Relaxed structures: Ag2Tl2AsCl

Films of Ag2Tl2AsCl with (100) faces were cut to different thicknesses. Each has the bulk's composition, and bare surfaces. Indices refer to the conventional cell of the ordered crystal (Pmn21). The in-plane lattice was held at the bulk's, and all atoms relaxed.

The (100) surface of Ag2Tl2AsCl (Pmn21), 4.6 Å film, relaxed in PBE (VASP):
12
Lattice="9.2078 0 0 0 8.2827 0 0 0 15.2949" pbc="T T F"
Tl 6.314 7.485 5.947
As 8.58 1.239 6.329
Tl 2.33 6.201 6.486
Ag 1.852 1.116 6.706
Cl 4.289 1.252 7.016
Ag 0.159 3.413 7.427
Ag 9.049 7.554 7.868
Cl 4.918 5.393 8.279
Ag 7.356 5.258 8.589
Tl 6.878 2.06 8.809
As 0.628 5.381 8.966
Tl 2.894 3.344 9.347

The (100) surface of Ag2Tl2AsCl (Pmn21), 6.9 Å film, relaxed in PBE (VASP):
18
Lattice="9.2078 0 0 0 8.2827 0 0 0 17.5898" pbc="T T F"
Tl 7.172 7.319 5.972
Ag 2.589 0.962 6.245
Cl 5.01 1.103 6.187
As 0.111 1.079 6.368
Tl 1.826 6.304 6.572
Ag 9.187 3.484 7.238
Ag 0.138 0.043 8.795
Tl 6.841 2.071 8.795
Tl 2.532 2.602 8.795
As 8.947 5.538 8.795
Cl 4.035 5.705 8.795
Ag 6.466 5.659 8.795
Ag 9.187 3.484 10.352
Tl 1.826 6.304 11.018
As 0.111 1.079 11.221
Ag 2.589 0.962 11.345
Cl 5.01 1.103 11.403
Tl 7.172 7.319 11.618

The (100) surface of Ag2Tl2AsCl (Pmn21), 9.2 Å film, relaxed in PBE (VASP):
24
Lattice="9.2078 0 0 0 8.2827 0 0 0 19.8847" pbc="T T F"
Tl 7.137 7.396 5.975
As 9.205 1.203 6.389
Tl 1.939 6.233 6.416
Ag 2.457 0.963 6.643
Cl 4.894 0.961 6.685
Ag 9.184 3.592 7.171
Cl 4.388 5.257 8.044
Ag 6.817 5.268 8.268
Ag 0.123 8.231 8.707
As 0.045 5.518 8.843
Tl 6.945 2.155 8.853
Tl 2.335 2.919 9.047
Tl 6.873 7.06 10.837
As 9.163 1.377 11.042
Tl 2.263 6.297 11.032
Ag 9.085 4.09 11.177
Ag 2.391 1.127 11.617
Cl 4.82 1.116 11.841
Ag 0.023 7.733 12.713
Cl 4.314 5.102 13.2
Ag 6.751 5.105 13.242
Tl 7.269 2.091 13.468
As 0.003 5.344 13.496
Tl 2.071 3.254 13.91
